Tetragonal La3Zn2Sn from first principles

La3Zn2Sn was modelled from La3Zn2Al (P4/mmm) by replacing Al by Sn.

How was it computed?
We optimised the atoms and lattice with plane-wave r2SCAN in our DFT code, keeping the symmetry. For comparison we relaxed it with PBEsol (our DFT code).

Computing times, on virtual CPUs of a shared AMD EPYC server
Method | k-points | One run
r2SCAN (our DFT code) | 10×10×3 | 48 s on 1 CPU
PBEsol (our DFT code) | 10×10×3 | 32 s on 1 CPU
SCAN (VASP) | 10×10×3 | not given
HSE06 (our DFT code) | 8×8×3 | 49 s on 4 CPUs
HSE03 (our DFT code) | 8×8×3 | 72 s on 4 CPUs
One run is the wall time to compute the 6-atom cell from scratch, at fixed geometry with those k-points, plus any analysis of its bands, orbitals and charges, which differs between methods.

The plasma energy is the unscreened one, from the bands' slopes on the Fermi surface, which was sampled on a fine grid of its own, and not on the k-mesh. It is not the plasmon's energy, which is shifted by transitions between bands. Among metals that have been measured, Drude fits to optical data mostly come within 10% of such values for simple and noble metals. They are up to about 40% lower for transition metals and their compounds, and lower still for strongly correlated ones. The mean over directions is a root mean square. The product ρλ of resistivity and mean free path follows from the Fermi surface alone, which was sampled on a fine grid of its own, and not on the k-mesh. It assumes one mean free path λ for all electrons, and gives neither ρ nor λ by itself. The smaller it is, the less resistivity a thin film's or wire's surfaces add. As a guide to real films it is rough: among metals that have been measured, fits to resistivity against thickness match it for some, and are larger for most, at times tenfold. The mean over directions is a harmonic one.

Where are the atoms?
The crystal is tetragonal (P4/mmm). Its primitive cell in POSCAR format:
La3Zn2Sn
1.0
3.7683 0 0
0 3.7683 0
0 0 11.7992
Sn Zn La
1 2 3
Direct
0.5 0.5 0.5
0.5 0.5 0.1499
0.5 0.5 0.8501
0 0 0
0 0 0.3182
0 0 0.6818

What does the calculation predict?
Method | Formation energy (eV/atom) | Volume per atom (Å³) | Drude plasma energy (mean over directions), in eV | Resistivity times mean free path, ρλ (mean over directions), in 10⁻¹⁶ Ω m²
r2SCAN | −0.488 | 27.92 | 3.54 | 17.9
PBEsol | −0.437 | 26.49 | 3.77 | 15.8

It has no band gap in r2SCAN. It has none in HSE06 or HSE03 either. PBEsol+D3(BJ) in the program GPAW has no result, as it didn't converge within the allowed steps.

What is known of its stability?
At 0 K, PBEsol finds an imaginary vibration in a supercell of 192 atoms, which may only come from too few k-points.